Relaxed structures: In4Al3P7

One point defect at a time was put into In4Al3P7: P-on-Al antisite (site 2 of 3); P vacancy (site 5 of 7); Al interstitial. The perfect cell has 42 atoms. Its lattice was held, and the atoms relaxed.

In4Al3P7 (R3m), relaxed in r2SCAN+D3(BJ)-ATM:
{"group": "R3m", "cell": {"a": 4.029, "c": 69.31}, "sites": [["Al", "3a", 0, 0, 0.0001], ["Al", "3a", 0, 0, 0.2889], ["Al", "3a", 0, 0, 0.7112], ["In", "3a", 0, 0, 0.1418], ["In", "3a", 0, 0, 0.4252], ["In", "3a", 0, 0, 0.5752], ["In", "3a", 0, 0, 0.8585], ["P", "3a", 0, 0, 0.0343], ["P", "3a", 0, 0, 0.1784], ["P", "3a", 0, 0, 0.323], ["P", "3a", 0, 0, 0.4617], ["P", "3a", 0, 0, 0.612], ["P", "3a", 0, 0, 0.7451], ["P", "3a", 0, 0, 0.895]]}

A neutral P-on-Al antisite (site 2 of 3) in In4Al3P7 (R3m), 42-atom cell, relaxed in r2SCAN:
42
Lattice="6.0638 -3.5009 0 0 -7.0019 0 -2.0213 -1.167 -23.1915" pbc="T T T"
P -0.007 -6.998 -22.512
P 4.042 -7.01 -22.512
P 2.029 -3.497 -22.512
Al -0.003 -7 -20.13
Al 4.042 -7.005 -20.13
Al 2.024 -3.499 -20.13
P 4.043 -9.336 -19.399
P 2.021 -5.835 -19.408
P 0 -2.335 -19.408
In 4.045 -9.334 -16.832
In 2.019 -5.833 -16.839
In 0 -2.336 -16.839
P 2.021 -8.168 -15.891
P 0.002 -4.667 -15.88
P 4.043 -4.669 -15.891
In 2.02 -8.169 -13.344
In 0 -4.668 -13.327
In 4.042 -4.669 -13.344
P -0.001 -7.007 -12.391
P 4.037 -7 -12.391
P 2.026 -3.498 -12.391
In 0 -7.013 -9.842
In 4.033 -6.996 -9.842
In 2.031 -3.495 -9.842
P 4.059 -9.326 -8.894
P 2.005 -5.825 -8.894
P 0 -2.353 -8.894
In 4.056 -9.328 -6.343
In 2.007 -5.827 -6.343
In 0 -2.35 -6.343
P 2.021 -8.169 -5.468
P 4.042 -4.668 -5.468
P 0 -4.668 -5.273
Al 2.021 -8.169 -3.12
Al 4.043 -4.668 -3.12
P 0 -4.668 -2.997
P 0 -7.125 -2.426
P 3.936 -6.94 -2.426
P 2.128 -3.439 -2.425
Al 4.033 -6.996 -0.055
Al 2.031 -3.495 -0.054
Al 0 -0.011 -0.055

A neutral P-on-Al antisite (site 2 of 3) in In4Al3P7 (R3m), 42-atom cell, relaxed in PBEsol:
42
Lattice="6.0475 -3.4915 0 0 -6.9831 0 -2.0158 -1.1638 -23.0775" pbc="T T T"
P -0.005 -6.981 -22.408
P 4.031 -6.989 -22.408
P 2.021 -3.488 -22.408
Al -0.003 -6.982 -20.028
Al 4.031 -6.986 -20.028
Al 2.018 -3.49 -20.028
P 4.032 -9.311 -19.304
P 2.015 -5.819 -19.31
P 0 -2.329 -19.31
In 2.013 -5.818 -16.753
In 0 -2.331 -16.753
In 4.035 -9.309 -16.748
P 2.015 -8.146 -15.813
P 0.001 -4.655 -15.8
P 4.032 -4.656 -15.813
In 2.015 -8.147 -13.276
In 0 -4.655 -13.257
In 4.031 -4.656 -13.276
P -0.001 -6.99 -12.33
P 4.026 -6.98 -12.33
P 2.022 -3.488 -12.33
In 0 -6.996 -9.791
In 4.021 -6.976 -9.791
In 2.028 -3.485 -9.791
P 4.051 -9.3 -8.85
P 1.998 -5.808 -8.85
P 0.001 -2.349 -8.85
In 4.05 -9.3 -6.309
In 1.998 -5.809 -6.309
In 0 -2.348 -6.309
P 2.016 -8.147 -5.447
P 4.031 -4.655 -5.447
P 0 -4.655 -5.24
Al 2.016 -8.147 -3.103
Al 4.032 -4.655 -3.103
P 0 -4.655 -2.968
P 0 -7.078 -2.428
P 3.949 -6.935 -2.428
P 2.099 -3.444 -2.427
Al 4.025 -6.98 -0.057
Al 2.022 -3.488 -0.056
Al 0 -0.007 -0.057

A neutral P-on-Al antisite (site 2 of 3) in In4Al3P7 (R3m), 42-atom cell, relaxed in r2SCAN+D3(BJ)-ATM:
42
Lattice="6.0437 -3.4893 0 0 -6.9787 0 -2.0146 -1.1631 -23.1033" pbc="T T T"
P -0.007 -6.974 -22.431
P 4.029 -6.987 -22.431
P 2.023 -3.485 -22.431
Al -0.003 -6.977 -20.057
Al 4.029 -6.982 -20.057
Al 2.018 -3.487 -20.057
P 4.03 -9.305 -19.329
P 2.014 -5.815 -19.338
P 0 -2.327 -19.338
In 4.032 -9.303 -16.771
In 2.012 -5.814 -16.778
In 0 -2.329 -16.778
P 2.014 -8.141 -15.832
P 0.002 -4.652 -15.819
P 4.029 -4.654 -15.832
In 2.014 -8.142 -13.294
In 0 -4.652 -13.276
In 4.029 -4.653 -13.294
P -0.001 -6.985 -12.343
P 4.023 -6.976 -12.343
P 2.02 -3.486 -12.343
In 0 -6.991 -9.802
In 4.018 -6.972 -9.802
In 2.026 -3.483 -9.802
P 4.047 -9.294 -8.856
P 1.996 -5.805 -8.856
P 0 -2.347 -8.856
In 4.046 -9.295 -6.314
In 1.997 -5.806 -6.314
In 0 -2.347 -6.314
P 2.014 -8.142 -5.449
P 4.029 -4.653 -5.449
P 0 -4.653 -5.236
Al 2.015 -8.142 -3.109
Al 4.029 -4.652 -3.109
P 0 -4.653 -2.969
P 0 -7.1 -2.42
P 3.924 -6.918 -2.42
P 2.12 -3.428 -2.419
Al 4.02 -6.973 -0.057
Al 2.024 -3.484 -0.056
Al 0 -0.011 -0.057

A neutral P vacancy (site 5 of 7) in In4Al3P7 (R3m), 42-atom cell, spin-polarized, relaxed in r2SCAN:
41
Lattice="6.0638 -3.5009 0 0 -7.0019 0 -2.0213 -1.167 -23.1915" pbc="T T T"
Al -1.974 -8.146 -23.163
Al 2.065 -8.139 -23.163
Al 0.047 -4.641 -23.152
P 2.089 -10.464 -22.427
P 0.041 -6.975 -22.414
P 4.087 -6.98 -22.414
Al 4.125 -6.982 -20.016
Al 0.058 -6.94 -20.016
Al 2.124 -3.441 -20.036
P 2.089 -5.776 -19.358
P 0.085 -2.305 -19.358
P 4.154 -9.272 -19.176
In 1.921 -5.483 -16.796
In 0.254 -2.597 -16.796
In 4.338 -9.165 -16.48
P 2.058 -7.984 -15.918
P 4.221 -4.729 -15.918
In -0.246 -4.81 -13.608
In 1.883 -8.213 -13.391
In 3.936 -4.765 -13.391
P 1.819 -3.618 -12.619
P -0.136 -7.058 -12.442
P 3.926 -7.091 -12.442
In 1.915 -3.562 -10.023
In 3.982 -7.056 -9.893
In -0.076 -7.027 -9.893
P 3.932 -9.4 -8.992
P 1.958 -5.86 -8.981
P -0.054 -2.376 -8.981
In 4.006 -9.357 -6.429
In 1.999 -5.838 -6.42
In -0.014 -2.352 -6.42
P 2.003 -8.174 -5.471
P -0.029 -4.684 -5.473
P 4.029 -4.682 -5.471
Al 2.034 -8.161 -3.098
Al 0.01 -4.662 -3.096
Al 4.055 -4.661 -3.098
P 0.018 -6.995 -2.363
P 4.057 -6.99 -2.363
P 2.039 -3.49 -2.358

A neutral P vacancy (site 5 of 7) in In4Al3P7 (R3m), 42-atom cell, spin-polarized, relaxed in PBEsol:
41
Lattice="6.0475 -3.4915 0 0 -6.9831 0 -2.0158 -1.1638 -23.0775" pbc="T T T"
Al -1.971 -8.127 -23.04
Al 2.056 -8.118 -23.04
Al 0.044 -4.63 -23.025
P 0.037 -6.959 -22.293
P 4.071 -6.963 -22.293
P 2.081 -3.454 -22.307
Al 4.109 -6.967 -19.896
Al 0.053 -6.925 -19.896
Al 2.117 -3.433 -19.916
P 2.077 -5.761 -19.243
P 0.081 -2.303 -19.243
P 4.138 -9.249 -19.058
In 1.901 -5.461 -16.688
In 0.253 -2.606 -16.688
In 4.329 -9.139 -16.385
P 2.051 -7.959 -15.843
P 4.212 -4.719 -15.843
In -0.234 -4.791 -13.59
In 1.884 -8.188 -13.328
In 3.93 -4.749 -13.328
P 1.814 -3.608 -12.57
P 3.932 -7.075 -12.398
P -0.129 -7.024 -12.398
In 1.911 -3.552 -9.988
In -0.072 -7 -9.858
In 3.981 -7.037 -9.858
P 3.921 -9.374 -8.96
P 1.961 -5.844 -8.95
P -0.049 -2.363 -8.95
In 3.994 -9.333 -6.409
In 1.994 -5.822 -6.4
In -0.014 -2.345 -6.4
P 1.997 -8.152 -5.454
P -0.03 -4.673 -5.459
P 4.018 -4.67 -5.454
Al 2.027 -8.141 -3.082
Al 0.009 -4.65 -3.081
Al 4.043 -4.649 -3.082
P 0.016 -6.978 -2.352
P 4.044 -6.972 -2.352
P 2.032 -3.482 -2.345

A neutral P vacancy (site 5 of 7) in In4Al3P7 (R3m), 42-atom cell, spin-polarized, relaxed in r2SCAN+D3(BJ)-ATM:
41
Lattice="6.0437 -3.4893 0 0 -6.9787 0 -2.0146 -1.1631 -23.1033" pbc="T T T"
Al -1.966 -8.12 -23.072
Al 2.058 -8.111 -23.072
Al 0.047 -4.625 -23.059
P 2.083 -10.428 -22.338
P 0.041 -6.952 -22.325
P 4.073 -6.957 -22.325
Al 2.12 -3.429 -19.954
Al 4.112 -6.959 -19.934
Al 0.059 -6.917 -19.934
P 2.083 -5.756 -19.28
P 0.086 -2.297 -19.28
P 4.141 -9.24 -19.095
In 1.908 -5.457 -16.726
In 0.258 -2.598 -16.726
In 4.327 -9.133 -16.41
P 2.05 -7.953 -15.86
P 4.21 -4.716 -15.86
In -0.249 -4.796 -13.588
In 1.875 -8.185 -13.34
In 3.922 -4.752 -13.34
P 1.805 -3.61 -12.582
P 3.918 -7.073 -12.399
P -0.137 -7.028 -12.399
In 1.906 -3.552 -9.996
In -0.077 -7.001 -9.859
In 3.971 -7.034 -9.859
P 3.914 -9.371 -8.961
P 1.953 -5.84 -8.95
P -0.053 -2.367 -8.95
In 3.992 -9.326 -6.408
In 1.993 -5.818 -6.399
In -0.013 -2.344 -6.399
P -0.029 -4.669 -5.453
P 1.996 -8.146 -5.449
P 4.016 -4.666 -5.449
Al 2.028 -8.134 -3.084
Al 0.01 -4.646 -3.082
Al 4.042 -4.645 -3.084
P 0.018 -6.972 -2.352
P 4.044 -6.966 -2.352
P 2.033 -3.479 -2.347

A neutral Al interstitial in In4Al3P7 (R3m), 42-atom cell, relaxed in r2SCAN:
43
Lattice="6.0638 -3.5009 0 0 -7.0019 0 -2.0213 -1.167 -23.1915" pbc="T T T"
P 0.036 -7 -22.583
P 4.078 -7.001 -22.568
P 2.058 -3.5 -22.583
Al 0.042 -6.998 -20.243
Al 4.083 -6.998 -20.219
Al 2.063 -3.496 -20.243
P 0.046 -2.327 -19.552
P 4.084 -9.338 -19.55
P 2.057 -5.827 -19.55
In 4.085 -9.437 -17.017
In 1.972 -5.777 -17.017
In 0.138 -2.274 -17.019
P 2.136 -8.122 -15.861
P 4.086 -4.747 -15.864
P -0.029 -4.62 -15.864
Al 4.085 -6.997 -15.051
In 1.926 -8.243 -13.259
In 0.171 -4.742 -13.26
In 4.081 -4.512 -13.26
P 4.081 -6.999 -12.556
P 0.038 -6.998 -12.238
P 2.06 -3.499 -12.238
In 4.083 -6.998 -9.898
In 0.041 -6.998 -9.692
In 2.062 -3.497 -9.692
P 4.083 -9.293 -8.874
P 2.095 -5.85 -8.874
P 0.007 -2.35 -8.873
In 4.082 -9.316 -6.337
In 2.075 -5.84 -6.337
In 0.026 -2.339 -6.335
P 2.052 -8.171 -5.443
P 0.049 -4.671 -5.444
P 4.082 -4.653 -5.444
Al 2.06 -8.166 -3.096
Al 0.041 -4.666 -3.096
Al 4.082 -4.662 -3.096
P 0.039 -7 -2.424
P 4.082 -6.998 -2.429
P 2.059 -3.497 -2.424
Al 0.037 -7.003 -0.068
Al 4.082 -6.999 -0.071
Al 2.056 -3.498 -0.068

A neutral Al interstitial in In4Al3P7 (R3m), 42-atom cell, relaxed in PBEsol:
43
Lattice="6.0475 -3.4915 0 0 -6.9831 0 -2.0158 -1.1638 -23.0775" pbc="T T T"
P 0.038 -6.981 -22.475
P 4.069 -6.981 -22.461
P 2.053 -3.489 -22.475
Al 0.041 -6.98 -20.136
Al 4.071 -6.98 -20.114
Al 2.056 -3.487 -20.136
P 4.072 -9.312 -19.455
P 2.052 -5.813 -19.455
P 0.044 -2.322 -19.454
In 4.072 -9.398 -16.935
In 1.978 -5.77 -16.935
In 0.123 -2.276 -16.935
P 2.113 -8.11 -15.793
P 4.073 -4.716 -15.797
P -0.015 -4.619 -15.797
Al 4.074 -6.978 -14.974
In 1.928 -8.217 -13.198
In 0.166 -4.726 -13.2
In 4.071 -4.506 -13.2
P 4.071 -6.98 -12.474
P 0.038 -6.98 -12.184
P 2.055 -3.489 -12.184
In 4.072 -6.979 -9.844
In 0.04 -6.98 -9.648
In 2.056 -3.488 -9.648
P 4.071 -9.269 -8.832
P 2.088 -5.835 -8.832
P 0.007 -2.343 -8.831
In 4.072 -9.291 -6.305
In 2.07 -5.824 -6.305
In 0.027 -2.332 -6.303
P 2.048 -8.148 -5.419
P 0.05 -4.658 -5.42
P 4.072 -4.64 -5.42
Al 2.055 -8.144 -3.071
Al 0.041 -4.654 -3.072
Al 4.071 -4.65 -3.072
P 0.039 -6.981 -2.414
P 4.072 -6.979 -2.42
P 2.054 -3.488 -2.414
Al 0.037 -6.984 -0.06
Al 4.072 -6.98 -0.064
Al 2.051 -3.488 -0.06

A neutral Al interstitial in In4Al3P7 (R3m), 42-atom cell, relaxed in r2SCAN+D3(BJ)-ATM:
43
Lattice="6.0437 -3.4893 0 0 -6.9787 0 -2.0146 -1.1631 -23.1033" pbc="T T T"
P 0.036 -6.977 -22.499
P 4.065 -6.978 -22.483
P 2.051 -3.488 -22.499
Al 0.04 -6.976 -20.166
Al 2.054 -3.485 -20.166
Al 4.068 -6.976 -20.141
P 4.069 -9.308 -19.479
P 2.049 -5.809 -19.479
P 0.045 -2.32 -19.48
In 4.071 -9.404 -16.957
In 1.966 -5.759 -16.957
In 0.136 -2.267 -16.958
P 2.126 -8.097 -15.803
P 4.072 -4.727 -15.807
P -0.026 -4.607 -15.807
Al 4.072 -6.973 -14.994
In 1.919 -8.217 -13.21
In 0.174 -4.726 -13.212
In 4.069 -4.494 -13.212
P 4.068 -6.976 -12.508
P 0.039 -6.974 -12.189
P 2.055 -3.487 -12.189
In 4.07 -6.974 -9.866
In 0.042 -6.974 -9.652
In 2.056 -3.485 -9.652
P 4.07 -9.26 -8.84
P 2.091 -5.832 -8.84
P 0.005 -2.343 -8.839
In 4.069 -9.284 -6.311
In 2.069 -5.821 -6.311
In 0.025 -2.331 -6.309
P 2.044 -8.144 -5.42
P 0.05 -4.656 -5.421
P 4.068 -4.637 -5.421
Al 2.052 -8.139 -3.079
Al 0.041 -4.651 -3.079
Al 4.068 -4.647 -3.079
P 0.039 -6.977 -2.414
P 4.069 -6.975 -2.42
P 2.052 -3.486 -2.414
Al 0.036 -6.98 -0.065
Al 4.068 -6.976 -0.069
Al 2.048 -3.486 -0.065
